Relaxed structures: CsCo2Se2

The amount of Zn in CsCo2Se2 was varied, by putting it in place of one Co atom in cells of 25 and 10 atoms. In each cell the atoms and the lattice relaxed.

CsCo2Se2 (I4/mmm), spin-polarized, relaxed in r2SCAN (our DFT code):
{"group": "I4/mmm", "cell": {"a": 3.899, "c": 15.443}, "sites": [["Co", "4d", 0, 0.5, 0.25], ["Cs", "2a", 0, 0, 0], ["Se", "4e", 0, 0, 0.3473]]}

CsCo2Se2 (I4/mmm), spin-polarized, relaxed in LDA (our DFT code):
{"group": "I4/mmm", "cell": {"a": 3.775, "c": 14.076}, "sites": [["Co", "4d", 0, 0.5, 0.25], ["Cs", "2a", 0, 0, 0], ["Se", "4e", 0, 0, 0.3416]]}

CsCo2Se2 (I4/mmm), spin-polarized, relaxed in r2SCAN+rVV10 (our DFT code):
{"group": "I4/mmm", "cell": {"a": 3.857, "c": 15.309}, "sites": [["Co", "4d", 0, 0.5, 0.25], ["Cs", "2a", 0, 0, 0], ["Se", "4e", 0, 0, 0.3486]]}

CsCo2Se2 (I4/mmm), spin-polarized, relaxed in HSE06 (our DFT code):
{"group": "I4/mmm", "cell": {"a": 3.974, "c": 15.524}, "sites": [["Co", "4d", 0, 0.5, 0.25], ["Cs", "2a", 0, 0, 0], ["Se", "4e", 0, 0, 0.3488]]}

Zn substituting for Co in CsCo2Se2 (I4/mmm), 10% Zn, spin-polarized, relaxed in r2SCAN (our DFT code):
{"group": "I-4", "cell": {"a": 8.823, "c": 15.319}, "sites": [["Co", "2b", 0, 0, 0.5], ["Co", "8g", 0.0981, 0.705, 0.4961], ["Co", "8g", 0.1012, 0.6842, 0.9994], ["Cs", "2d", 0, 0.5, 0.75], ["Cs", "8g", 0.1009, 0.1996, 0.2484], ["Se", "4f", 0, 0.5, 0.1003], ["Se", "8g", 0.0955, 0.1993, 0.5989], ["Se", "8g", 0.1034, 0.2031, 0.9054], ["Zn", "2a", 0, 0, 0]]}

Zn substituting for Co in CsCo2Se2 (I4/mmm), 10% Zn, spin-polarized, relaxed in PBEsol (VASP):
{"group": "I-4", "cell": {"a": 8.636, "c": 14.407}, "sites": [["Co", "2b", 0, 0, 0.5], ["Co", "8g", 0.0961, 0.701, 0.4989], ["Co", "8g", 0.1013, 0.6987, 0.0002], ["Cs", "2d", 0, 0.5, 0.75], ["Cs", "8g", 0.0979, 0.2, 0.25], ["Se", "4f", 0, 0.5, 0.0903], ["Se", "8g", 0.101, 0.1985, 0.5895], ["Se", "8g", 0.1056, 0.2123, 0.9039], ["Zn", "2a", 0, 0, 0]]}

Zn substituting for Co in CsCo2Se2 (I4/mmm), 10% Zn, spin-polarized, relaxed in LDA (our DFT code) (doubtful):
{"group": "I-4", "cell": {"a": 8.49, "c": 14.146}, "sites": [["Co", "2b", 0, 0, 0.5], ["Co", "8g", 0.0984, 0.7013, 0.498], ["Co", "8g", 0.0998, 0.6984, 0.9997], ["Cs", "2d", 0, 0.5, 0.75], ["Cs", "8g", 0.0969, 0.2001, 0.2503], ["Se", "4f", 0, 0.5, 0.0909], ["Se", "8g", 0.0997, 0.2009, 0.59], ["Se", "8g", 0.1064, 0.2112, 0.9032], ["Zn", "2a", 0, 0, 0]]}

Zn substituting for Co in CsCo2Se2 (I4/mmm), 10% Zn, spin-polarized, relaxed in r2SCAN+rVV10 (our DFT code):
{"group": "I-4", "cell": {"a": 8.745, "c": 15.175}, "sites": [["Co", "2b", 0, 0, 0.5], ["Co", "8g", 0.098, 0.7052, 0.4962], ["Co", "8g", 0.1008, 0.6847, 0.9994], ["Cs", "2d", 0, 0.5, 0.75], ["Cs", "8g", 0.1007, 0.1994, 0.2484], ["Se", "4f", 0, 0.5, 0.1017], ["Se", "8g", 0.0958, 0.1993, 0.6001], ["Se", "8g", 0.1037, 0.2034, 0.904], ["Zn", "2a", 0, 0, 0]]}

Zn substituting for Co in CsCo2Se2 (I4/mmm), 10% Zn, spin-polarized, relaxed in HSE06 (our DFT code):
{"group": "I-4", "cell": {"a": 9.088, "c": 15.243}, "sites": [["Co", "2b", 0, 0, 0.5], ["Co", "8g", 0.0895, 0.7089, 0.4973], ["Co", "8g", 0.1113, 0.6864, 0.9995], ["Cs", "2d", 0, 0.5, 0.75], ["Cs", "8g", 0.1002, 0.2016, 0.249], ["Se", "4f", 0, 0.5, 0.0993], ["Se", "8g", 0.0981, 0.1931, 0.6034], ["Se", "8g", 0.1014, 0.2071, 0.9078], ["Zn", "2a", 0, 0, 0]]}

Zn substituting for Co in CsCo2Se2 (I4/mmm), 25% Zn, spin-polarized, relaxed in r2SCAN (our DFT code) (doubtful):
10
Lattice="3.9362 -3.9362 0 4.0274 4.0274 0 -1.9681 1.9681 7.5974" pbc="T T T"
Cs 3.983 0.047 0
Cs 4.026 4.026 0
Se 1.998 -1.969 2.324
Se 1.984 2.014 2.324
Co 1.991 0.023 3.799
Co 0.023 1.991 3.799
Zn 4.005 2.036 3.799
Co 2.036 4.005 3.799
Se -0.001 0.029 5.273
Se 3.982 0.016 5.273

Zn substituting for Co in CsCo2Se2 (I4/mmm), 25% Zn, spin-polarized, relaxed in PBEsol (VASP):
10
Lattice="3.8929 -3.8929 0 3.8997 3.8997 0 -1.9465 1.9465 7.3722" pbc="T T T"
Cs 3.909 0.016 0
Cs 3.887 3.887 0
Se 2.025 -1.945 2.26
Se 1.872 1.949 2.26
Co 1.948 0.002 3.686
Co 0.002 1.948 3.686
Zn 3.898 1.952 3.686
Co 1.952 3.898 3.686
Se 3.895 -0.075 5.112
Se 0.001 0.078 5.112

Zn substituting for Co in CsCo2Se2 (I4/mmm), 25% Zn, spin-polarized, relaxed in LDA (our DFT code) (doubtful):
10
Lattice="3.8105 -3.8105 0 3.821 3.821 0 -1.9052 1.9052 7.1869" pbc="T T T"
Cs 3.832 0.022 0
Cs 3.804 3.804 0
Se 2.001 -1.903 2.221
Se 1.814 1.909 2.221
Co 1.908 0.003 3.593
Co 0.003 1.908 3.593
Zn 3.818 1.913 3.593
Co 1.913 3.818 3.593
Se 3.814 -0.091 4.966
Se 0.002 0.096 4.966

Zn substituting for Co in CsCo2Se2 (I4/mmm), 25% Zn, spin-polarized, relaxed in r2SCAN+rVV10 (our DFT code):
10
Lattice="3.901 -3.901 0 3.993 3.993 0 -1.9505 1.9505 7.5199" pbc="T T T"
Cs 3.95 0.049 0
Cs 3.99 3.99 0
Se 1.981 -1.951 2.278
Se 1.966 1.997 2.278
Co 1.973 0.023 3.76
Co 0.023 1.973 3.76
Zn 3.97 2.019 3.76
Co 2.019 3.97 3.76
Se -0.001 0.031 5.242
Se 3.948 0.015 5.242

Zn substituting for Co in CsCo2Se2 (I4/mmm), 25% Zn, spin-polarized, relaxed in HSE12s (our DFT code):
10
Lattice="4.0777 -4.0777 0 4.077 4.077 0 -2.0389 2.0389 7.6675" pbc="T T T"
Cs 4.079 0.001 0
Cs 4.076 4.076 0
Se 2.041 -2.039 2.309
Se 2.036 2.038 2.309
Co 2.039 0 3.834
Co 0 2.039 3.834
Zn 4.077 2.038 3.834
Co 2.038 4.077 3.834
Se 0 0.002 5.358
Se 4.077 -0.003 5.358
